Relaxed structures: Fe3Al2Si3

In Fe3Al2Si3, one Fe atom in 12 (8-fold site) was replaced by Pd or W. All runs used one cell of 32 atoms, in which the atoms and the lattice relaxed.

Pd substituting for Fe (8-fold site) in Fe3Al2Si3 (P-1), 1 in 12, spin-polarized, relaxed in r2SCAN:
32
Lattice="-3.3822 -6.2105 0.0479 2.4858 -1.9263 6.8444 -5.8209 6.2093 0.0601" pbc="T T T"
Fe -3.269 -4.344 0.447
Al -7.004 -2.113 0.396
Al -2.413 -2.121 0.388
Fe -4.487 1.864 0.436
Si -1.084 -0.098 0.71
Si -5.673 -0.094 0.836
Fe -3.43 -0.275 1.649
Fe -8.032 -0.298 1.684
Al -4.537 -2.666 1.91
Al -5.699 3.47 1.897
Si -2.03 -4.306 2.369
Si -3.438 1.937 2.424
Fe -5.644 1.001 2.896
Pd -1.093 1.039 2.887
Si -2.262 -1.267 3.277
Si -6.796 -1.142 3.312
Si 0.106 -0.911 3.604
Si -4.507 -0.741 3.72
Fe -1.033 -2.978 4.027
Fe -5.657 -2.915 4.099
Si -4.582 2.394 4.544
Si -3.316 -3.721 4.57
Al -0.993 -5.405 5.026
Al -2.283 0.78 5.073
Fe -3.294 -1.588 5.346
Fe 1.329 -1.642 5.266
Si -1.028 -1.852 6.118
Si -5.639 -1.845 6.175
Fe -2.212 -3.794 6.525
Al 0.294 0.193 6.5
Fe -3.444 2.409 6.512
Al -4.327 0.186 6.615

Pd substituting for Fe (8-fold site) in Fe3Al2Si3 (P-1), 1 in 12, spin-polarized, relaxed in PBEsol:
32
Lattice="-3.3892 -6.2117 0.0394 2.4937 -1.919 6.8336 -5.7939 6.1891 0.0444" pbc="T T T"
Fe -3.268 -4.347 0.433
Al -6.995 -2.126 0.39
Al -2.412 -2.126 0.376
Fe -4.47 1.852 0.419
Si -1.08 -0.097 0.719
Si -5.658 -0.094 0.841
Fe -3.417 -0.284 1.635
Fe -8.017 -0.317 1.66
Al -4.522 -2.669 1.902
Al -5.678 3.46 1.889
Si -2.026 -4.313 2.358
Si -3.413 1.92 2.405
Fe -5.627 1.001 2.887
Pd -1.07 1.045 2.872
Si -2.258 -1.293 3.227
Si -6.776 -1.176 3.27
Si 0.103 -0.892 3.626
Si -4.494 -0.732 3.723
Fe -1.055 -2.971 4.019
Fe -5.646 -2.938 4.07
Si -4.568 2.382 4.522
Si -3.323 -3.734 4.551
Al -0.994 -5.407 5
Al -2.247 0.775 5.047
Fe -3.256 -1.615 5.323
Fe 1.35 -1.647 5.255
Si -5.608 -1.86 6.131
Si -1.003 -1.854 6.094
Fe -2.206 -3.786 6.499
Al 0.312 0.196 6.481
Fe -3.415 2.402 6.484
Al -4.294 0.179 6.569

Pd substituting for Fe (8-fold site) in Fe3Al2Si3 (P-1), 1 in 12, spin-polarized, relaxed in r2SCAN+rVV10:
32
Lattice="-3.3764 -6.1997 0.0459 2.4819 -1.9211 6.8307 -5.8087 6.1972 0.0602" pbc="T T T"
Fe -3.265 -4.336 0.444
Al -6.991 -2.11 0.392
Al -2.409 -2.117 0.384
Fe -4.478 1.861 0.435
Si -1.083 -0.099 0.71
Si -5.664 -0.094 0.835
Fe -3.423 -0.274 1.644
Fe -8.017 -0.298 1.679
Al -4.527 -2.659 1.907
Al -5.687 3.465 1.896
Si -2.026 -4.297 2.364
Si -3.429 1.935 2.418
Fe -5.632 1 2.887
Pd -1.091 1.039 2.878
Si -2.257 -1.269 3.266
Si -6.782 -1.145 3.3
Si 0.105 -0.904 3.601
Si -4.497 -0.734 3.716
Fe -1.03 -2.973 4.02
Fe -5.645 -2.912 4.092
Si -4.573 2.388 4.535
Si -3.311 -3.715 4.56
Al -0.992 -5.396 5.011
Al -2.276 0.778 5.061
Fe -3.287 -1.586 5.336
Fe 1.329 -1.639 5.256
Si -1.024 -1.847 6.104
Si -5.625 -1.84 6.16
Fe -2.207 -3.786 6.511
Al 0.294 0.194 6.487
Fe -3.435 2.405 6.499
Al -4.317 0.187 6.601

W substituting for Fe (8-fold site) in Fe3Al2Si3 (P-1), 1 in 12, spin-polarized, relaxed in r2SCAN:
32
Lattice="-3.4121 -6.2172 0.0256 2.5237 -1.9125 6.8775 -5.805 6.1793 0.0264" pbc="T T T"
Al -2.424 -2.123 0.297
Fe -3.267 -4.347 0.39
Al -7.024 -2.151 0.357
Fe -4.515 1.839 0.427
Si -1.033 -0.138 0.673
Si -5.709 -0.109 0.805
Fe -8.053 -0.323 1.641
Fe -3.464 -0.301 1.629
Al -4.491 -2.634 1.873
Al -5.714 3.461 1.894
Si -2.087 -4.275 2.409
Si -3.422 1.916 2.395
W -1.074 1.082 2.787
Fe -5.645 0.978 2.885
Si -6.804 -1.168 3.27
Si -2.213 -1.182 3.277
Si -4.509 -0.776 3.726
Si 0.108 -0.84 3.68
Fe -5.68 -2.97 4.088
Fe -1.012 -2.932 4.065
Si -3.288 -3.814 4.541
Si -4.574 2.367 4.515
Al -1.02 -5.406 5.023
Al -2.2 0.739 5.088
Fe -3.256 -1.665 5.329
Fe 1.377 -1.655 5.281
Si -5.585 -1.864 6.144
Si -1.013 -1.832 6.114
Fe -2.199 -3.788 6.519
Fe -3.384 2.389 6.489
Al -4.276 0.162 6.597
Al 0.359 0.155 6.665

W substituting for Fe (8-fold site) in Fe3Al2Si3 (P-1), 1 in 12, spin-polarized, relaxed in PBEsol (doubtful):
32
Lattice="-3.4086 -6.1936 0.0075 2.5355 -1.8931 6.8601 -5.8059 6.1597 0.0287" pbc="T T T"
Al -7.025 -2.137 0.335
Al -2.429 -2.122 0.304
Fe -3.272 -4.34 0.39
Fe -4.51 1.831 0.42
Si -1.053 -0.149 0.701
Si -5.702 -0.109 0.815
Fe -8.025 -0.322 1.606
Fe -3.477 -0.307 1.599
Al -4.504 -2.597 1.868
Al -5.696 3.461 1.896
Si -2.068 -4.271 2.399
Si -3.407 1.895 2.389
W -1.055 1.105 2.778
Fe -5.637 0.999 2.884
Si -6.791 -1.177 3.233
Si -2.198 -1.184 3.222
Si 0.118 -0.803 3.682
Si -4.493 -0.74 3.719
Fe -5.685 -2.952 4.05
Fe -1.003 -2.916 4.045
Si -3.291 -3.779 4.519
Si -4.569 2.378 4.505
Al -1.013 -5.385 4.993
Al -2.203 0.748 5.062
Fe -3.235 -1.641 5.304
Fe 1.393 -1.632 5.27
Si -5.578 -1.846 6.086
Si -0.995 -1.816 6.083
Fe -2.186 -3.76 6.488
Fe -3.381 2.396 6.476
Al -4.265 0.17 6.584
Al 0.367 0.172 6.638

W substituting for Fe (8-fold site) in Fe3Al2Si3 (P-1), 1 in 12, spin-polarized, relaxed in r2SCAN+rVV10:
32
Lattice="-3.4063 -6.2058 0.0235 2.5203 -1.9071 6.8647 -5.7936 6.1671 0.0264" pbc="T T T"
Al -2.421 -2.121 0.295
Fe -3.263 -4.34 0.388
Al -7.011 -2.148 0.353
Fe -4.507 1.835 0.425
Si -1.033 -0.14 0.674
Si -5.701 -0.11 0.804
Fe -8.037 -0.323 1.635
Fe -3.458 -0.299 1.623
Al -4.484 -2.625 1.871
Al -5.702 3.457 1.891
Si -2.081 -4.266 2.402
Si -3.415 1.916 2.389
W -1.073 1.083 2.779
Fe -5.635 0.978 2.877
Si -6.79 -1.171 3.258
Si -2.208 -1.184 3.265
Si -4.499 -0.768 3.722
Si 0.109 -0.833 3.676
Fe -5.668 -2.966 4.08
Fe -1.009 -2.927 4.058
Si -3.282 -3.808 4.532
Si -4.566 2.362 4.508
Al -1.02 -5.398 5.01
Al -2.194 0.737 5.076
Fe -3.247 -1.661 5.318
Fe 1.377 -1.65 5.272
Si -5.572 -1.86 6.13
Si -1.007 -1.827 6.101
Fe -2.193 -3.78 6.506
Fe -3.375 2.385 6.476
Al -4.267 0.163 6.585
Al 0.36 0.157 6.655
